Relaxed structures from a DFT study of interstitial Ta in Dy2O3 (Ia-3)

They can include metastable forms and reference structures, such as a clean host or a free molecule. Learned potentials proposed many of the starting structures, and made any amorphous part.

A periodic cell (Dy32O48Ta, charge +3, atomic moments summing to 1.7 μB), relaxed in r2SCAN:
81
Lattice="0 0 -10.5989 0 10.5989 0 10.5989 0 0" pbc="T T T"
Dy 0.048 5.278 -10.593
O 3.807 1.387 -9.57
O 6.756 3.933 -9.613
O 1.532 6.67 -9.531
O 8.921 9.204 -9.386
O 4.201 9.096 -9.253
O 9.531 1.532 -9.231
O 1.059 3.795 -9.211
O 6.514 6.984 -9.206
O 6.647 1.1 -9.101
O 3.933 4.295 -9.124
O 1.37 9.617 -9.145
O 9.204 6.517 -8.894
Dy 5.247 2.662 -8.306
Dy 0.247 7.972 -8.254
Dy 2.981 0.043 -7.971
Dy 7.642 5.053 -7.965
Dy 8.255 0.243 -7.933
Dy 2.318 5.254 -7.926
Ta 7.949 7.948 -7.949
Dy 0.051 2.635 -7.591
Dy 5.053 7.924 -7.643
O 6.693 9.38 -7.003
O 1.366 1.003 -6.773
O 9.251 4.197 -6.796
O 3.929 6.279 -6.751
O 4.239 1.502 -6.686
O 6.366 3.765 -6.666
O 9.384 8.912 -6.691
O 1.097 6.799 -6.644
O 6.976 6.691 -6.511
O 3.767 9.226 -6.366
O 9.142 1.365 -6.284
O 1.492 3.911 -6.327
Dy 5.25 0.019 -5.304
Dy 2.643 2.297 -5.291
Dy 7.972 2.976 -5.252
Dy 0.009 5.289 -5.289
Dy 5.304 5.253 -5.28
Dy 0.018 10.593 -5.254
Dy 2.662 7.59 -5.244
Dy 7.932 8.25 -5.048
O 6.769 1.365 -4.297
O 3.83 3.924 -4.276
O 9.1 6.644 -4.194
O 1.5 9.211 -4.24
O 1.022 1.468 -3.926
O 9.571 3.804 -3.91
O 4.294 6.769 -3.932
O 6.282 9.141 -3.934
O 3.926 1.021 -3.832
O 6.686 4.24 -3.795
O 1.387 6.326 -3.804
O 9.231 9.531 -3.764
Dy 5.292 2.644 -3.001
Dy 0.048 7.926 -2.975
Dy 7.591 0.054 -2.667
Dy 3.002 5.289 -2.653
Dy 2.297 0.007 -2.645
Dy 8.306 5.243 -2.631
Dy 0.007 2.653 -2.297
Dy 5.25 7.97 -2.322
O 9.211 1.057 -1.503
O 1.373 4.276 -1.466
O 6.666 6.365 -1.534
O 3.911 9.57 -1.494
O 6.326 1.493 -1.388
O 4.276 3.829 -1.373
O 9.615 6.755 -1.363
O 1.005 9.127 -1.366
O 3.798 6.684 -1.058
O 6.797 9.252 -1.104
O 1.469 1.373 -1.022
O 9.128 3.932 -1.001
Dy 7.965 7.646 -0.25
Dy 2.636 8.306 -0.054
Dy 5.29 0.008 -0.009
Dy 10.594 0.044 -0.018
Dy 7.925 2.321 -0.046
Dy 2.655 3.001 -0.007
Dy 5.28 5.302 -0.045

A periodic cell (Dy32O48Ta, charge +1, atomic moments summing to 1.6 μB), relaxed in r2SCAN:
81
Lattice="0 0 -10.5989 0 10.5989 0 10.5989 0 0" pbc="T T T"
Dy 10.58 0.01 -10.595
Dy 0.009 5.303 -10.585
Dy 5.305 10.597 -10.598
O 3.807 1.384 -9.567
O 6.766 3.911 -9.6
O 1.536 6.667 -9.54
O 9.087 9.208 -9.428
O 9.546 1.539 -9.239
O 1.052 3.801 -9.216
O 6.454 6.823 -9.201
O 4.213 9.1 -9.248
O 6.65 1.084 -9.111
O 3.929 4.279 -9.112
O 9.214 6.466 -9.071
O 1.399 9.598 -9.139
Dy 5.267 2.657 -8.303
Dy 0.195 7.966 -8.273
Dy 2.986 0.04 -7.965
Dy 7.624 5.135 -7.954
Ta 7.949 7.948 -7.951
Dy 8.273 0.163 -7.943
Dy 2.313 5.257 -7.931
Dy 0.031 2.639 -7.594
Dy 5.103 7.93 -7.624
O 1.369 1.019 -6.784
O 9.247 4.213 -6.786
O 3.899 6.297 -6.757
O 6.684 9.428 -6.826
O 4.247 1.496 -6.681
O 6.351 3.759 -6.659
O 9.441 9.071 -6.697
O 1.085 6.796 -6.649
O 6.812 6.69 -6.47
O 3.763 9.23 -6.357
O 9.132 1.387 -6.297
O 1.491 3.913 -6.33
Dy 2.648 2.295 -5.291
Dy 7.964 2.981 -5.264
Dy 5.319 5.288 -5.302
Dy 10.592 5.299 -5.299
Dy 2.653 7.592 -5.252
Dy 5.29 10.592 -5.312
Dy 10.587 10.579 -5.289
Dy 7.93 8.26 -5.142
O 6.779 1.367 -4.28
O 3.818 3.925 -4.268
O 1.495 9.217 -4.251
O 9.103 6.645 -4.218
O 1.029 1.478 -3.926
O 9.566 3.804 -3.912
O 4.278 6.781 -3.926
O 6.294 9.139 -3.904
O 3.925 1.029 -3.82
O 6.68 4.249 -3.802
O 1.383 6.33 -3.803
O 9.234 9.546 -3.766
Dy 5.292 2.649 -3.003
Dy 0.027 7.933 -2.984
Dy 2.295 0.006 -2.651
Dy 7.595 0.031 -2.66
Dy 3.004 5.291 -2.647
Dy 8.302 5.266 -2.638
Dy 0.007 2.648 -2.295
Dy 5.271 7.962 -2.315
O 9.217 1.048 -1.496
O 1.373 4.268 -1.478
O 6.663 6.35 -1.531
O 3.916 9.565 -1.495
O 6.331 1.493 -1.386
O 4.27 3.819 -1.372
O 9.603 6.758 -1.393
O 1.021 9.115 -1.372
O 6.795 9.25 -1.08
O 1.481 1.372 -1.031
O 9.118 3.93 -1.018
O 3.804 6.679 -1.047
Dy 7.967 7.635 -0.153
Dy 7.933 2.317 -0.034
Dy 2.651 3.002 -0.007
Dy 5.31 5.315 -0.009
Dy 2.645 8.304 -0.046

A periodic cell (Dy32O48Ta, charge -1), relaxed in r2SCAN:
81
Lattice="0 0 -10.5989 0 10.5989 0 10.5989 0 0" pbc="T T T"
Dy 5.315 5.316 -10.586
Dy 10.586 5.316 -10.579
Dy 5.341 10.556 -10.555
Dy 10.578 10.585 -10.581
O 3.811 1.38 -9.561
O 6.77 3.902 -9.601
O 1.535 6.645 -9.558
O 9.157 9.203 -9.476
O 9.558 1.534 -9.252
O 1.05 3.793 -9.22
O 9.203 6.42 -9.156
O 6.418 6.737 -9.202
O 4.186 9.11 -9.249
O 6.645 1.112 -9.112
O 3.921 4.262 -9.112
O 1.395 9.603 -9.126
Dy 5.279 2.666 -8.299
Dy 0.105 7.929 -8.255
Dy 2.981 0.025 -7.962
Dy 8.253 0.109 -7.968
Ta 7.945 7.946 -7.957
Dy 7.645 5.193 -7.929
Dy 2.317 5.271 -7.933
Dy 0.019 2.631 -7.598
Dy 5.194 7.968 -7.642
O 1.377 1.034 -6.785
O 9.25 4.185 -6.787
O 3.904 6.294 -6.772
O 4.248 1.504 -6.676
O 9.471 9.155 -6.698
O 6.699 9.474 -6.741
O 6.34 3.766 -6.646
O 1.113 6.787 -6.648
O 6.743 6.697 -6.421
O 9.127 1.395 -6.295
O 1.486 3.916 -6.335
O 3.765 9.25 -6.339
Dy 2.649 2.302 -5.29
Dy 7.962 2.979 -5.273
Dy 5.321 5.314 -5.316
Dy 10.555 5.342 -5.343
Dy 2.667 7.596 -5.279
Dy 5.314 10.579 -5.319
Dy 10.58 10.575 -5.315
Dy 7.968 8.251 -5.189
O 6.785 1.375 -4.264
O 3.809 3.924 -4.258
O 9.113 6.645 -4.182
O 1.504 9.219 -4.249
O 1.04 1.488 -3.924
O 9.56 3.811 -3.918
O 4.263 6.785 -3.923
O 6.295 9.126 -3.902
O 3.926 1.039 -3.808
O 6.678 4.249 -3.794
O 1.381 6.336 -3.812
O 9.254 9.556 -3.763
Dy 5.292 2.649 -2.997
Dy 0.027 7.934 -2.979
Dy 7.598 0.018 -2.669
Dy 2.303 0.006 -2.65
Dy 2.998 5.291 -2.649
Dy 8.299 5.278 -2.629
Dy 0.007 2.649 -2.302
Dy 5.272 7.961 -2.318
O 9.219 1.049 -1.504
O 1.374 4.257 -1.492
O 6.646 6.34 -1.531
O 3.918 9.56 -1.486
O 6.337 1.486 -1.381
O 4.258 3.806 -1.375
O 9.6 6.772 -1.393
O 1.035 9.112 -1.375
O 6.786 9.249 -1.112
O 1.491 1.373 -1.041
O 9.113 3.922 -1.033
O 3.795 6.677 -1.048
Dy 7.929 7.644 -0.101
Dy 7.935 2.318 -0.025
Dy 2.649 2.996 -0.009
Dy 2.632 8.299 -0.02

A periodic cell (Dy32O48Ta, charge +5), relaxed in r2SCAN:
81
Lattice="0 0 -10.5989 0 10.5989 0 10.5989 0 0" pbc="T T T"
O 3.811 1.39 -9.579
O 6.773 3.956 -9.638
O 1.532 6.662 -9.519
O 4.159 9.104 -9.286
O 8.755 9.168 -9.312
O 9.519 1.517 -9.24
O 1.073 3.778 -9.219
O 3.944 4.306 -9.152
O 6.601 7.146 -9.179
O 6.629 1.144 -9.117
O 1.344 9.627 -9.141
O 9.186 6.582 -8.753
Dy 5.227 2.678 -8.314
Dy 0.363 7.951 -8.212
Dy 2.976 0.068 -7.986
Dy 7.706 4.935 -7.964
Ta 7.962 7.939 -7.953
Dy 8.213 0.347 -7.95
Dy 2.34 5.223 -7.926
Dy 4.952 7.936 -7.703
Dy 0.089 2.608 -7.599
O 6.733 9.296 -7.163
O 1.373 0.982 -6.76
O 9.287 4.14 -6.795
O 3.977 6.258 -6.772
O 4.244 1.51 -6.692
O 6.395 3.77 -6.673
O 9.317 8.736 -6.726
O 7.173 6.712 -6.596
O 1.162 6.785 -6.628
O 3.787 9.228 -6.396
O 9.141 1.328 -6.274
O 1.506 3.898 -6.334
Dy 5.223 0.035 -5.285
Dy 2.649 2.299 -5.294
Dy 5.289 5.208 -5.264
Dy 0.035 5.269 -5.282
Dy 0.05 0.015 -5.221
Dy 7.989 2.963 -5.233
Dy 2.697 7.588 -5.228
Dy 7.952 8.195 -4.949
O 6.761 1.358 -4.319
O 3.84 3.916 -4.283
O 9.12 6.614 -4.151
O 1.523 9.206 -4.244
O 6.276 9.128 -3.971
O 1.031 1.464 -3.928
O 9.581 3.798 -3.909
O 4.321 6.745 -3.942
O 3.931 1.018 -3.837
O 6.696 4.231 -3.791
O 1.408 6.322 -3.811
O 9.242 9.505 -3.784
Dy 5.299 2.636 -3.002
Dy 0.083 7.912 -2.974
Dy 7.602 0.075 -2.693
Dy 3.005 5.282 -2.664
Dy 2.313 0.005 -2.649
Dy 8.314 5.213 -2.619
Dy 0.02 2.653 -2.31
Dy 5.237 7.972 -2.34
O 9.221 1.057 -1.522
O 1.386 4.272 -1.477
O 6.674 6.381 -1.527
O 3.912 9.564 -1.505
O 6.336 1.49 -1.403
O 4.286 3.824 -1.385
O 0.997 9.141 -1.37
O 9.642 6.76 -1.34
O 6.798 9.272 -1.159
O 3.796 6.68 -1.069
O 1.478 1.372 -1.03
O 9.156 3.931 -0.993
Dy 7.965 7.688 -0.36
Dy 7.927 2.327 -0.081
Dy 5.268 5.27 -0.092
Dy 2.623 8.3 -0.088
Dy 5.281 0.021 -0.035
Dy 0.029 0.08 -0.047
Dy 2.668 2.99 -0.02
Dy 0.096 5.253 -0.026

A periodic cell (Dy32O48Ta, atomic moments summing to 0.7 μB), relaxed in r2SCAN:
81
Lattice="0 0 -10.5989 0 10.5989 0 10.5989 0 0" pbc="T T T"
Dy 0.001 5.312 -10.573
Dy 5.305 10.591 -10.592
Dy 10.572 10.598 -10.585
O 3.804 1.384 -9.566
O 6.758 3.902 -9.604
O 1.543 6.657 -9.552
O 9.099 9.215 -9.451
O 4.215 9.109 -9.25
O 9.551 1.541 -9.24
O 1.052 3.8 -9.215
O 6.445 6.797 -9.216
O 6.646 1.081 -9.11
O 3.925 4.272 -9.112
O 9.216 6.444 -9.098
O 1.396 9.604 -9.139
Dy 5.269 2.658 -8.304
Dy 0.141 7.959 -8.266
Dy 2.984 0.027 -7.964
Dy 7.631 5.157 -7.961
Ta 7.948 7.948 -7.95
Dy 8.266 0.14 -7.936
Dy 2.315 5.27 -7.932
Dy 0.029 2.639 -7.593
Dy 5.158 7.936 -7.631
O 1.373 1.025 -6.785
O 9.251 4.216 -6.787
O 3.903 6.292 -6.758
O 6.682 9.451 -6.799
O 4.246 1.497 -6.682
O 6.346 3.756 -6.657
O 9.452 9.098 -6.682
O 1.083 6.787 -6.647
O 6.799 6.682 -6.446
O 9.139 1.396 -6.293
O 1.494 3.913 -6.331
O 3.755 9.239 -6.345
Dy 2.65 2.294 -5.29
Dy 7.964 2.983 -5.271
Dy 5.326 5.299 -5.312
Dy 10.592 5.305 -5.305
Dy 2.659 7.592 -5.269
Dy 5.298 10.583 -5.324
Dy 10.584 10.572 -5.299
Dy 7.937 8.265 -5.157
O 6.784 1.373 -4.274
O 3.816 3.924 -4.266
O 9.111 6.646 -4.215
O 1.497 9.214 -4.247
O 1.033 1.482 -3.924
O 9.566 3.803 -3.913
O 4.274 6.784 -3.925
O 6.293 9.139 -3.902
O 3.925 1.033 -3.815
O 6.683 4.247 -3.8
O 1.386 6.33 -3.804
O 9.24 9.551 -3.756
Dy 5.291 2.65 -3.004
Dy 0.027 7.932 -2.984
Dy 7.592 0.029 -2.66
Dy 2.293 0.007 -2.65
Dy 3.005 5.29 -2.648
Dy 8.305 5.268 -2.638
Dy 0.007 2.647 -2.294
Dy 5.271 7.964 -2.314
O 9.214 1.05 -1.497
O 1.374 4.264 -1.484
O 6.657 6.345 -1.541
O 3.913 9.565 -1.495
O 6.331 1.494 -1.385
O 4.265 3.815 -1.374
O 9.604 6.757 -1.395
O 1.024 9.111 -1.373
O 3.802 6.682 -1.05
O 6.787 9.25 -1.083
O 1.483 1.373 -1.033
O 9.113 3.924 -1.024
Dy 7.96 7.631 -0.139
Dy 7.932 2.314 -0.027
Dy 2.649 3.003 -0.008
Dy 5.313 5.323 0.001
Dy 2.64 8.304 -0.03

A periodic cell (Dy32O48Ta, charge +2, atomic moments summing to 2.4 μB), relaxed in r2SCAN:
81
Lattice="0 0 -10.5989 0 10.5989 0 10.5989 0 0" pbc="T T T"
Dy 0.025 5.295 -10.592
O 3.805 1.383 -9.566
O 6.762 3.908 -9.6
O 1.532 6.667 -9.538
O 9.047 9.197 -9.41
O 9.538 1.529 -9.23
O 1.05 3.802 -9.218
O 6.488 6.85 -9.197
O 4.212 9.097 -9.248
O 6.649 1.084 -9.099
O 3.931 4.284 -9.118
O 1.389 9.6 -9.136
O 9.197 6.487 -9.048
Dy 5.253 2.655 -8.304
Dy 0.207 7.963 -8.271
Dy 2.983 0.04 -7.965
Dy 7.627 5.092 -7.965
Dy 8.271 0.205 -7.932
Dy 2.316 5.257 -7.932
Ta 7.949 7.948 -7.949
Dy 0.045 2.642 -7.593
Dy 5.092 7.933 -7.625
O 1.367 1.013 -6.779
O 9.248 4.213 -6.798
O 3.909 6.296 -6.761
O 6.701 9.409 -6.849
O 4.249 1.495 -6.679
O 6.359 3.768 -6.667
O 9.409 9.046 -6.7
O 1.086 6.798 -6.649
O 6.851 6.699 -6.488
O 3.767 9.229 -6.359
O 9.135 1.39 -6.297
O 1.493 3.914 -6.33
Dy 5.274 0.002 -5.304
Dy 2.648 2.297 -5.292
Dy 7.965 2.983 -5.258
Dy 0.001 5.298 -5.298
Dy 5.306 5.276 -5.296
Dy 2.656 7.593 -5.253
Dy 0.002 10.591 -5.277
Dy 7.934 8.268 -5.092
O 6.777 1.367 -4.286
O 3.822 3.925 -4.271
O 1.494 9.217 -4.25
O 9.1 6.648 -4.212
O 1.027 1.475 -3.926
O 9.567 3.805 -3.914
O 4.285 6.778 -3.93
O 6.298 9.135 -3.909
O 3.926 1.027 -3.821
O 6.679 4.249 -3.803
O 1.384 6.33 -3.805
O 9.229 9.537 -3.769
Dy 5.293 2.648 -3.001
Dy 0.04 7.931 -2.983
Dy 7.594 0.045 -2.656
Dy 2.296 0.005 -2.648
Dy 3.002 5.292 -2.65
Dy 8.303 5.252 -2.643
Dy 0.006 2.649 -2.297
Dy 5.259 7.964 -2.316
O 9.218 1.048 -1.495
O 1.372 4.27 -1.477
O 6.668 6.359 -1.529
O 3.914 9.566 -1.493
O 6.33 1.492 -1.383
O 4.271 3.822 -1.372
O 9.599 6.76 -1.389
O 1.013 9.117 -1.368
O 6.797 9.248 -1.086
O 1.476 1.372 -1.027
O 9.12 3.931 -1.012
O 3.804 6.678 -1.048
Dy 7.963 7.627 -0.206
Dy 5.297 -0.001 0
Dy 10.592 0.021 -0.002
Dy 7.932 2.315 -0.04
Dy 2.651 3.001 -0.006
Dy 5.297 5.304 -0.021
Dy 2.642 8.303 -0.045

A periodic cell (Dy32O48Ta, charge +4, atomic moments summing to 0.8 μB), relaxed in r2SCAN:
81
Lattice="0 0 -10.5989 0 10.5989 0 10.5989 0 0" pbc="T T T"
O 3.821 1.39 -9.577
O 6.784 3.973 -9.613
O 1.556 6.645 -9.538
O 8.895 9.167 -9.37
O 4.178 9.109 -9.26
O 9.53 1.515 -9.244
O 1.072 3.775 -9.218
O 6.579 7.203 -9.193
O 6.645 1.119 -9.113
O 3.95 4.293 -9.143
O 1.365 9.616 -9.148
O 9.217 6.565 -8.907
Dy 5.257 2.676 -8.307
Dy 0.326 7.936 -8.265
Dy 2.976 0.062 -7.984
Dy 8.219 0.256 -7.971
Ta 7.958 7.943 -7.956
Dy 7.698 5.032 -7.941
Dy 2.341 5.225 -7.928
Dy 0.062 2.611 -7.605
Dy 4.992 7.95 -7.647
O 6.7 9.322 -7.005
O 1.368 0.994 -6.768
O 9.273 4.168 -6.798
O 3.952 6.27 -6.763
O 4.247 1.512 -6.694
O 6.388 3.772 -6.668
O 1.139 6.777 -6.651
O 9.338 8.683 -6.719
O 7.021 6.719 -6.542
O 3.761 9.241 -6.373
O 9.133 1.314 -6.3
O 1.497 3.898 -6.334
Dy 5.252 0.025 -5.302
Dy 2.656 2.301 -5.3
Dy 7.98 2.953 -5.257
Dy 5.307 5.24 -5.275
Dy 0.022 5.276 -5.295
Dy 0.049 0.02 -5.226
Dy 2.673 7.585 -5.241
Dy 7.903 8.206 -4.985
O 6.769 1.362 -4.305
O 3.838 3.923 -4.282
O 9.098 6.621 -4.185
O 1.514 9.209 -4.245
O 1.034 1.462 -3.928
O 9.58 3.787 -3.922
O 4.308 6.766 -3.935
O 6.271 9.149 -3.925
O 3.932 1.02 -3.838
O 6.696 4.228 -3.8
O 1.395 6.323 -3.816
O 9.229 9.517 -3.798
Dy 5.3 2.636 -3.008
Dy 0.062 7.918 -2.992
Dy 7.6 0.069 -2.676
Dy 3.001 5.289 -2.667
Dy 8.317 5.218 -2.637
Dy 2.318 10.597 -2.646
Dy 0.019 2.651 -2.304
Dy 5.256 7.968 -2.321
O 9.222 1.06 -1.513
O 1.387 4.267 -1.474
O 6.687 6.369 -1.514
O 3.924 9.563 -1.496
O 6.338 1.5 -1.391
O 4.284 3.825 -1.385
O 9.646 6.737 -1.388
O 1.01 9.12 -1.378
O 3.804 6.677 -1.067
O 6.819 9.265 -1.128
O 1.481 1.363 -1.032
O 9.148 3.925 -1.008
Dy 8.014 7.68 -0.328
Dy 7.938 2.334 -0.056
Dy 5.269 5.268 -0.087
Dy 2.645 8.301 -0.072
Dy 0.012 0.047 -0.038
Dy 5.296 0.011 -0.018
Dy 2.662 2.986 -0.013
Dy 0.066 5.262 -0.011

A periodic cell (Dy32O48Ta, charge +5), relaxed in r2SCAN:
81
Lattice="0 0 -10.5989 0 10.5989 0 10.5989 0 0" pbc="T T T"
Dy 7.902 2.361 -10.567
Dy 5.28 5.324 -10.564
Dy 7.933 7.576 -10.559
Dy 2.645 8.278 -10.565
Dy 5.238 0 -10.528
Dy 2.694 3.037 -10.525
Dy 0.009 5.361 -10.518
Dy 0.06 10.593 -10.522
O 6.804 3.931 -9.574
O 9.08 9.264 -9.593
O 3.797 1.399 -9.533
O 1.496 6.694 -9.498
O 9.515 1.509 -9.205
O 1.041 3.817 -9.178
O 6.324 6.801 -9.2
O 4.216 9.11 -9.195
O 6.673 1.065 -9.089
O 3.917 4.282 -9.087
O 9.207 6.355 -9.078
O 1.334 9.612 -9.041
Dy 5.275 2.673 -8.31
Dy 10.575 7.913 -8.334
Dy 3.05 0.031 -7.977
Dy 7.569 5.363 -7.977
Dy 8.256 10.564 -7.998
Dy 2.329 5.325 -7.928
Dy 0.034 2.699 -7.599
Dy 5.283 7.96 -7.611
O 1.453 1.108 -6.84
O 6.203 3.931 -6.752
O 9.181 4.247 -6.756
O 3.912 6.392 -6.779
O 6.65 9.586 -6.761
O 9.501 9.047 -6.734
O 4.31 1.525 -6.621
O 0.995 6.849 -6.617
O 1.479 3.957 -6.302
O 6.788 6.708 -6.322
O 3.757 9.271 -6.28
O 9.273 1.295 -6.01
Dy 0.432 10.175 -5.714
Dy 7.725 3.206 -5.474
Dy 2.716 2.351 -5.321
Dy 0.014 5.37 -5.346
Dy 5.243 5.37 -5.29
Dy 2.694 7.556 -5.258
Dy 7.908 8.286 -5.319
Dy 5.237 10.54 -5.295
O 7.297 1.38 -4.15
O 3.808 3.935 -4.222
O 9.098 6.681 -4.197
O 1.557 9.153 -4.183
O 0.73 1.329 -3.992
Ta 9.34 1.266 -4.024
O 9.308 9.877 -3.958
O 9.471 3.307 -3.907
O 6.68 4.266 -3.861
O 4.251 6.811 -3.89
O 6.362 9.13 -3.865
O 3.924 1.092 -3.78
O 1.341 6.296 -3.764
Dy 5.286 2.705 -2.927
Dy 0.038 7.892 -2.938
Dy 3.029 5.331 -2.615
Dy 8.243 5.319 -2.584
Dy 2.318 10.57 -2.592
Dy 7.4 10.411 -2.402
Dy 5.242 7.913 -2.253
Dy 0.194 2.88 -2.083
O 9.226 1.135 -1.975
O 6.674 6.314 -1.488
O 3.897 9.566 -1.47
O 6.342 1.431 -1.363
O 4.29 3.801 -1.359
O 1.47 4.403 -1.36
O 9.541 6.795 -1.355
O 1.019 9.128 -1.333
O 1.477 1.423 -1.041
O 9.178 3.926 -1.023
O 3.805 6.689 -1.007
O 6.674 9.134 -0.883

A periodic cell (Dy64O96Ta, charge +3, atomic moments summing to 1.7 μB), relaxed in r2SCAN:
161
Lattice="-10.5989 -10.5989 0 -10.5989 0 -10.5989 0 -10.5989 -10.5989" pbc="T T T"
O -12.27 -12 -19.983
O -14.684 -14.222 -19.795
O -17.259 -16.907 -19.713
Dy -13.567 -16.153 -18.562
Ta -13.249 -13.249 -18.548
Dy -12.93 -10.344 -18.534
Dy -16.154 -13.267 -18.232
Dy -10.565 -7.927 -18.189
O -14.497 -11.816 -17.585
O -17.283 -14.906 -17.361
O -9.238 -9.59 -17.383
O -16.958 -19.693 -17.279
O -14.842 -17.425 -17.265
O -11.813 -12.275 -17.3
O -14.227 -14.497 -17.113
O -19.706 -17.282 -16.936
O -12.063 -9.216 -16.891
Dy -13.228 -18.24 -15.864
Dy -15.9 -15.937 -15.876
Dy -18.57 -13.607 -15.864
Dy -10.577 -10.597 -15.86
Dy -7.948 -8.297 -15.9
Dy -13.262 -12.934 -15.645
O -14.416 -19.822 -14.859
O -17.374 -17.26 -14.88
O -9.106 -11.976 -14.853
O -14.414 -9.238 -14.89
O -12.101 -14.546 -14.807
O -11.632 -17.397 -14.525
O -16.908 -14.414 -14.537
O -14.905 -12.064 -14.518
O -9.581 -9.123 -14.537
O -11.637 -6.792 -14.514
O -14.521 -16.944 -14.406
O -19.815 -14.861 -14.405
O -9.225 -14.865 -14.399
O -11.966 -11.657 -14.373
O -6.685 -9.543 -14.408
Dy -15.907 -18.553 -13.59
Dy -10.565 -13.269 -13.556
Dy -2.991 -10.577 -13.282
Dy -12.891 -5.333 -13.269
Dy -18.2 -15.896 -13.248
Dy -12.907 -15.92 -13.215
Dy -13.606 -10.565 -13.228
Dy -8.291 -10.59 -13.244
Dy -10.59 -18.543 -12.907
Dy -15.911 -13.246 -12.889
Dy -5.334 -13.228 -12.941
Dy -10.601 -7.95 -12.9
O -11.977 -20.152 -12.091
O -9.213 -16.955 -12.089
O -14.525 -14.846 -12.104
O -17.281 -11.637 -12.092
O -6.673 -11.632 -12.098
O -11.98 -9.539 -12.103
O -9.237 -6.317 -12.073
O -11.633 -14.413 -11.958
O -20.188 -12.083 -11.96
O -9.56 -12.081 -11.975
O -14.86 -9.106 -11.983
O -4.266 -9.1 -11.972
O -6.356 -6.79 -11.984
O -11.593 -3.834 -11.979
O -17.402 -14.517 -11.659
O -14.403 -11.965 -11.654
O -3.797 -11.952 -11.69
O -9.109 -9.213 -11.655
O -12.081 -17.274 -11.638
O -6.792 -14.521 -11.644
O -12.083 -6.66 -11.607
Dy -13.235 -2.964 -10.852
Dy -10.597 -21.159 -10.621
Dy -7.95 -18.2 -10.597
Dy -15.895 -15.887 -10.603
Dy -10.594 -15.896 -10.587
Dy -13.243 -13.584 -10.594
Dy -18.526 -12.89 -10.633
Dy -7.983 -12.907 -10.62
Dy -15.893 -10.604 -10.594
Dy -10.611 -10.595 -10.596
Dy -5.314 -10.584 -10.613
Dy -13.251 -8.31 -10.611
Dy -2.67 -8.257 -10.633
Dy -7.944 -7.607 -10.607
Dy -10.559 -5.322 -10.601
O -12.098 -11.964 -9.553
O -17.39 -9.215 -9.561
O -6.798 -9.226 -9.565
O -14.434 -6.682 -9.606
O -3.814 -6.658 -9.564
O -9.094 -14.525 -9.546
O -9.074 -3.931 -9.541
O -9.539 -17.403 -9.218
O -14.852 -14.399 -9.233
O -16.951 -12.093 -9.233
O -6.391 -12.102 -9.246
O -11.652 -9.094 -9.226
O -1.057 -9.072 -9.232
O -9.554 -6.791 -9.221
O -11.964 -14.853 -9.1
O -9.24 -11.634 -9.114
O -14.532 -9.545 -9.104
O -3.945 -9.507 -9.097
O -6.675 -6.338 -9.116
O -9.214 -0.992 -9.136
O -12.001 -4.082 -8.912
Dy -10.604 -13.243 -8.284
Dy -15.932 -7.971 -8.308
Dy -5.321 -7.916 -8.291
Dy -10.343 -2.631 -8.265
Dy -18.187 -10.586 -7.951
Dy -7.641 -10.566 -7.97
Dy -2.985 -5.295 -7.954
Dy -8.311 -15.912 -7.947
Dy -12.913 -10.604 -7.944
Dy -8.257 -5.332 -7.929
Dy -10.578 -7.982 -7.608
Dy -5.294 -2.655 -7.614
O -14.533 -11.644 -6.798
O -9.223 -9.56 -6.782
O -11.953 -6.391 -6.801
O -1.366 -6.353 -6.794
O -6.658 -4.264 -6.784
O -9.546 -14.404 -6.665
O -11.645 -12.098 -6.665
O -6.344 -9.107 -6.677
O -4.247 -6.804 -6.672
O -9.507 -3.796 -6.652
O -6.824 -11.968 -6.357
O -6.804 -1.373 -6.353
O -12.084 -9.24 -6.334
O -9.1 -6.673 -6.333
O -3.8 -3.934 -6.345
Dy -10.604 -15.893 -5.304
Dy -13.254 -12.913 -5.304
Dy -15.903 -10.602 -5.311
Dy -10.602 -10.611 -5.295
Dy -5.339 -10.577 -5.297
Dy -7.954 -8.291 -5.291
Dy -2.648 -7.589 -5.287
Dy -10.584 -5.314 -5.286
Dy -5.288 -5.304 -5.302
Dy -7.915 -2.991 -5.278
O -9.095 -11.98 -4.239
O -6.789 -6.685 -4.243
O -1.495 -3.933 -4.245
O -9.542 -9.108 -3.914
O -6.338 -3.818 -3.923
O -4.265 -1.485 -3.94
O -11.972 -11.651 -3.794
O -6.661 -9.581 -3.825
O -3.918 -6.36 -3.795
Dy -10.587 -13.251 -3.01
Dy -5.297 -7.948 -2.998
Dy -8.298 -10.601 -2.651
Dy -7.607 -5.308 -2.655
O -3.932 -4.241 -1.525
O -6.317 -6.775 -1.362
O -9.123 -9.237 -1.018
Dy -5.321 -5.301 -0.039
